Relaxed structures: LiSrN

One point defect at a time was put into LiSrN: N vacancy; N interstitial; Sr interstitial. The perfect cell has 24 atoms. Its lattice was held, and the atoms relaxed.

LiSrN (P42/mmc), relaxed in PBE:
{"group": "P4_2/mmc", "cell": {"a": 3.925, "c": 7.094}, "sites": [["Li", "2b", 0.5, 0.5, 0], ["N", "2c", 0, 0.5, 0], ["Sr", "2e", 0, 0, 0.25]]}

A neutral N vacancy in LiSrN (P42/mmc), 24-atom cell, spin-polarized, relaxed in PBE:
{"group": "Immm", "cell": {"a": 7.851, "b": 7.851, "c": 14.187}, "sites": [["Li", "4g", 0, 0.2653, 0], ["Li", "4h", 0, 0.2492, 0.5], ["Li", "8l", 0, 0.2449, 0.243], ["N", "2b", 0, 0.5, 0.5], ["N", "2c", 0, 0, 0.5], ["N", "2d", 0, 0.5, 0], ["N", "8k", 0.25, 0.25, 0.25], ["Sr", "8m", 0.2365, 0.5, 0.3697], ["Sr", "8m", 0.2479, 0, 0.3765]]}

A neutral N interstitial in LiSrN (P42/mmc), 24-atom cell, spin-polarized, relaxed in PBE:
25
Lattice="0 7.8506 0 -7.8506 0 0 3.9253 3.9253 7.0936" pbc="T T T"
N 0 2.319 0.422
Sr -3.925 3.839 1.658
Sr -3.925 7.756 1.707
Sr 0 7.769 1.699
Sr 0 4.144 1.887
Li -5.989 1.898 3.357
Li -1.862 1.898 3.357
N -5.888 3.847 3.476
N -1.963 3.847 3.476
N -5.888 7.772 3.476
N -1.962 7.772 3.476
Li -5.787 5.796 3.594
Li -2.063 5.796 3.594
Sr -3.925 3.549 5.065
Sr 0 7.788 5.244
Sr 0 3.855 5.294
Sr -3.925 7.775 5.252
N -3.925 5.374 6.53
Li -1.991 5.81 7.023
N 0 5.81 7.023
Li 1.991 5.81 7.023
N -3.925 9.734 7.022
Li -1.962 9.735 7.023
N 0 9.735 7.023
Li 1.962 9.735 7.023

A neutral Sr interstitial in LiSrN (P42/mmc), 24-atom cell, spin-polarized, relaxed in PBE:
25
Lattice="0 7.8506 0 -7.8506 0 0 3.9253 3.9253 7.0936" pbc="T T T"
N -3.845 1.963 0.225
Li -5.746 1.963 0.308
Li -1.919 1.963 0.366
N 0.143 1.963 0.58
Sr -3.955 4.09 1.682
Sr -3.955 7.685 1.682
Sr -0.167 4.183 1.792
Sr -0.167 7.593 1.792
Li 1.12 1.963 2.51
N 1.823 3.881 3.34
N 1.823 7.895 3.34
Li -1.805 1.963 3.547
Li -5.868 5.888 3.537
N -2.116 3.936 3.635
Li -2.09 5.888 3.616
N -2.116 7.84 3.635
Sr -4.642 9.813 4.018
Sr 0.035 4 5.307
Sr 0.035 7.776 5.307
Sr -3.754 4.262 5.616
Sr -3.754 7.514 5.616
N -4.043 9.813 6.685
Li -2.008 9.813 6.781
N -0.049 9.813 6.881
Li 1.876 9.813 6.874
